Crystal record: ScMo2Si2 (P4/mbm)

This crystal was modelled from ScNb2Si2 (P4/mbm) by replacing Nb by Mo.

Method
Our DFT code relaxed the cell in r2SCAN, with our DFT code's soft PAW datasets, plane waves to 500 eV, Gaussian smearing of 0.1 eV. A copy was also relaxed with the hybrid HSE06 (our DFT code), PBEsol (our DFT code) and the machine-learned potential PET-MAD-S 1.6.

Computing times, on virtual CPUs of a shared AMD EPYC server
Method | k-points | One run
r2SCAN (our DFT code) | 5×5×10 | 45 s on 1 CPU
PBEsol (our DFT code) | 5×5×10 | 23 s on 1 CPU
r2SCAN+SOC (our DFT code) | 5×5×10 | 84 s on 1 CPU
HSE06 (our DFT code) | 5×5×10 | 46 s on 6 CPUs
PET-MAD-S 1.6 | n/a | under 1 s on 1 CPU
PBEsol+DMFT (w2dynamics) | 10×6×6 | not given
One run is the wall time to compute the 10-atom cell from scratch, at fixed geometry with those k-points, plus any analysis of its bands, orbitals and charges, which differs between methods. DMFT's k-points and times are for primitive cells, which can have fewer atoms, and one run covers its bands and all the iterations of its loop.

HSE06 tends to make a metal's bands too wide and its moments too large, so a GGA is often nearer to measurement. The density of states is a broadened average over interpolated bands, and can be 20% or more from the value at the Fermi level itself.

Structure
The crystal is tetragonal (P4/mbm). Its primitive cell in POSCAR format:
ScMo2Si2
1.0
6.8038 0 0
0 6.8038 0
0 0 3.2942
Si Sc Mo
4 2 4
Direct
0.3718 0.8718 0
0.6282 0.1282 0
0.1282 0.3718 0
0.8718 0.6282 0
0 0 0
0.5 0.5 0
0.1616 0.6616 0.5
0.8384 0.3384 0.5
0.3384 0.1616 0.5
0.6616 0.8384 0.5

Properties
Property | r2SCAN | HSE06 | PBEsol | PET-MAD-S 1.6
Formation energy (eV/atom) | −0.506 | −0.529 | −0.548 | −0.548
Volume per atom (Å³) | 15.25 | 15.08 | 15.02 | 15.19
Bulk modulus (GPa) | n/a | n/a | 185 | 174
Density of states at E_F (states/eV per atom) | 0.68 | 0.53 | 0.74 | n/a
Shear modulus (GPa) | n/a | n/a | 103 | 102
Debye temperature from elasticity (K) | n/a | n/a | 534 | 532

It has no band gap in r2SCAN, and the states at the Fermi level are mainly Mo d. It has none in HSE06 either. Dynamical mean-field theory (PBEsol+DMFT in w2dynamics; U = 3.2 eV and J = 0.53 eV on Mo d) describes the paramagnet at 600 K. Such results depend on U and J. The paramagnet is a Fermi liquid. It has a mass enhancement of 1.1 and no large unscreened d moment.

Stability
At 0 K, PBEsol finds an imaginary vibration in a supercell of 160 atoms, which may only come from too few k-points, though PBEsol in the program GPAW finds no imaginary vibration at the zone centre.